Relaxed structures: Lu4SiGe3O14

In Lu4SiGe3O14, a fraction x of the Lu atoms was replaced by Ga. Every composition used one cell of 22 atoms with 4 of these sites, and the atoms and the lattice relaxed.

Lu3GaSiGe3O14 (C2/m), unstable to distortion according to a learned potential, relaxed in PBEsol:
{"group": "C2/m", "cell": {"a": 11.708, "b": 6.914, "c": 6.763, "beta": 124.71}, "sites": [["Ga", "2c", 0, 0, 0.5], ["Ge", "2b", 0, 0.5, 0], ["Ge", "4e", 0.25, 0.25, 0], ["Lu", "2a", 0, 0, 0], ["Lu", "4f", 0.25, 0.25, 0.5], ["O", "4i", 0.0754, 0.5, 0.3308], ["O", "4i", 0.1147, 0, 0.3921], ["O", "4i", 0.1653, 0, 0.9005], ["O", "8j", 0.1231, 0.3117, 0.6713], ["O", "8j", 0.1261, 0.2915, 0.0875], ["Si", "2d", 0, 0.5, 0.5]]}

Lu2Ga2SiGe3O14 (C2/m), unstable to distortion according to a learned potential, relaxed in PBEsol:
{"group": "C2/m", "cell": {"a": 11.603, "b": 6.828, "c": 6.701, "beta": 124.4}, "sites": [["Ga", "2a", 0, 0, 0], ["Ga", "2c", 0, 0, 0.5], ["Ge", "2d", 0, 0.5, 0.5], ["Ge", "4e", 0.25, 0.25, 0], ["Lu", "4f", 0.25, 0.25, 0.5], ["O", "4i", 0.0778, 0.5, 0.3248], ["O", "4i", 0.1023, 0, 0.3493], ["O", "4i", 0.1705, 0, 0.9573], ["O", "8j", 0.1228, 0.312, 0.0775], ["O", "8j", 0.1228, 0.2816, 0.6652], ["Si", "2b", 0, 0.5, 0]]}

Lu2Ga2SiGe3O14 (C2/m), unstable to distortion according to a learned potential, relaxed in r2SCAN+D3(BJ):
{"group": "C2/m", "cell": {"a": 11.549, "b": 6.783, "c": 6.683, "beta": 124.27}, "sites": [["Ga", "2a", 0, 0, 0], ["Ga", "2c", 0, 0, 0.5], ["Ge", "2d", 0, 0.5, 0.5], ["Ge", "4e", 0.25, 0.25, 0], ["Lu", "4f", 0.25, 0.25, 0.5], ["O", "4i", 0.0774, 0.5, 0.3255], ["O", "4i", 0.1004, 0, 0.3466], ["O", "4i", 0.174, 0, 0.966], ["O", "8j", 0.1219, 0.2792, 0.6662], ["O", "8j", 0.1224, 0.3127, 0.076], ["Si", "2b", 0, 0.5, 0]]}

LuGa3SiGe3O14 (C2/m), unstable to distortion according to a learned potential, relaxed in PBEsol:
{"group": "C2/m", "cell": {"a": 11.37, "b": 6.628, "c": 6.826, "beta": 123.42}, "sites": [["Ga", "2c", 0, 0, 0.5], ["Ga", "4f", 0.25, 0.25, 0.5], ["Ge", "2d", 0, 0.5, 0.5], ["Ge", "4e", 0.25, 0.25, 0], ["Lu", "2a", 0, 0, 0], ["O", "4i", 0.0814, 0.5, 0.3186], ["O", "4i", 0.1331, 0, 0.3949], ["O", "4i", 0.1666, 0, 0.9184], ["O", "8j", 0.114, 0.3034, 0.0519], ["O", "8j", 0.133, 0.2885, 0.6584], ["Si", "2b", 0, 0.5, 0]]}
